Cu4ZrS4 (I-42m)

The starting structure is a calculated one, made by putting other elements into a structure from the Materials Project or the Crystallography Open Database and relaxing it with the learned potential PET-OMat.

VASP relaxed the cell in HSE06, with PBE PAW potentials (S, Cu, Zr_sv), a 500 eV cutoff, Gaussian smearing of 0.02 eV, 25% exact exchange screened at 0.2 1/Å, Pulay mixing, and energies, forces and stresses corrected to twice the k-points along each axis by r2SCAN's change. That geometry also served for MS0 (VASP). A copy was also relaxed with r2SCAN (VASP) and the machine-learned potential MACE-MPA-0.

Computing times, on virtual CPUs of a shared Intel Xeon server
Method | k-points | One run
HSE06 (VASP) | 2×2×2 | 9 min on 2 CPUs
r2SCAN (VASP) | 6×6×6 | 4.3 min on 4 CPUs
MS0 (VASP) | 6×6×6 | 14 min on 2 CPUs
MACE-MPA-0 | n/a | under 1 s on 1 CPU
One run is the wall time to compute the 9-atom cell from scratch, at fixed geometry with those k-points, plus any analysis of its bands, orbitals and charges, which differs between methods. Semilocal runs correct the energies, forces and stresses of HSE06 (VASP) for a coarse k-mesh, and a single run's time leaves them out.

The formation energy's elemental references include the S8 molecule. MS0 is the first meta-GGA “made simple”. MS0 typically makes a semiconductor's gap 0.6 eV too narrow. The HSE06 k-mesh is coarse, which can put its gap about 0.1 eV off.

The crystal is tetragonal (I-42m). Its primitive cell in extended XYZ format, in Å:
9
Lattice="-2.7974 2.7974 5.4136 2.7974 -2.7974 5.4136 2.7974 2.7974 -5.4136" pbc="T T T"
S 1.411 -1.411 4.042
S 1.386 1.386 1.371
S -1.411 1.411 4.042
S 1.411 1.411 6.785
Cu 2.797 0 0
Cu 0 2.797 0
Cu 0 0 2.826
Cu 0 0 8.001
Zr 0 0 0

At 0 K, PBEsol in the program GPAW finds no imaginary vibration at the zone centre.

Property | Method and value
Band gap (eV) | HSE06 gives 2.91, r2SCAN gives 1.93, MS0 gives 1.95
Formation energy (eV/atom) | HSE06 gives −0.753, r2SCAN gives −0.719, MACE-MPA-0 gives −0.616
Volume per atom (Å³) | HSE06 gives 18.83, r2SCAN gives 18.35, MACE-MPA-0 gives 18.69
Bulk modulus (GPa) | MACE-MPA-0 gives 69
Harmonic-mean electron mass (m_e) | MS0 gives 0.542
Shear modulus (GPa) | MACE-MPA-0 gives 36